Crystal record: Mg2ScAl (I4/mmm)

This crystal was built from Mg2ScZn (I4/mmm) by replacing Zn by Al.

How was it computed?
The geometry is from r2SCAN (VASP, 450 eV cutoff) under symmetry constraints. Values from the machine-learned potential PET-OMat-S follow a separate relaxation.

Computing times, on virtual CPUs of a shared Intel Xeon server
Method | k-points | One run
r2SCAN (VASP) | 8×8×8 | 3.7 min on 2 CPUs
v2-sregTM (VASP) | 8×8×8 | 6.1 min on 1 CPU
PET-OMat-S | n/a | under 1 s on 1 CPU
One run is the wall time to compute the 8-atom cell from scratch, at fixed geometry with those k-points, plus any analysis of its bands, orbitals and charges, which differs between methods.

The density of states is a broadened average over interpolated bands, and can be 20% or more from the value at the Fermi level itself.

Where are the atoms?
The crystal is tetragonal (I4/mmm). Its primitive cell in fractional coordinates:
a, b, c = 4.477, 4.477, 8.87 Å; α, β, γ = 104.62°, 75.38°, 90°
Mg 0.5 0 0
Mg 0 0.5 0
Mg 0.3625 0.6375 0.275
Mg 0.6375 0.3625 0.725
Sc 0.1359 0.8641 0.7282
Sc 0.8641 0.1359 0.2718
Al 0.75 0.75 0.5
Al 0.25 0.25 0.5

What is known of its stability?
At 0 K, PET-OMat-S finds it unstable, with imaginary vibration in a supercell of 32 atoms (down to 34i cm⁻¹).

What does the calculation predict?
Method | Formation energy (eV/atom) | Volume per atom (Å³) | Bulk modulus (GPa) | Density of states at E_F (states/eV per atom)
r2SCAN | −0.169 | 20.76 | n/a | 0.57
PET-OMat-S | −0.158 | 20.98 | 53 | n/a

It has no band gap in r2SCAN, and the states at the Fermi level are mainly Sc d.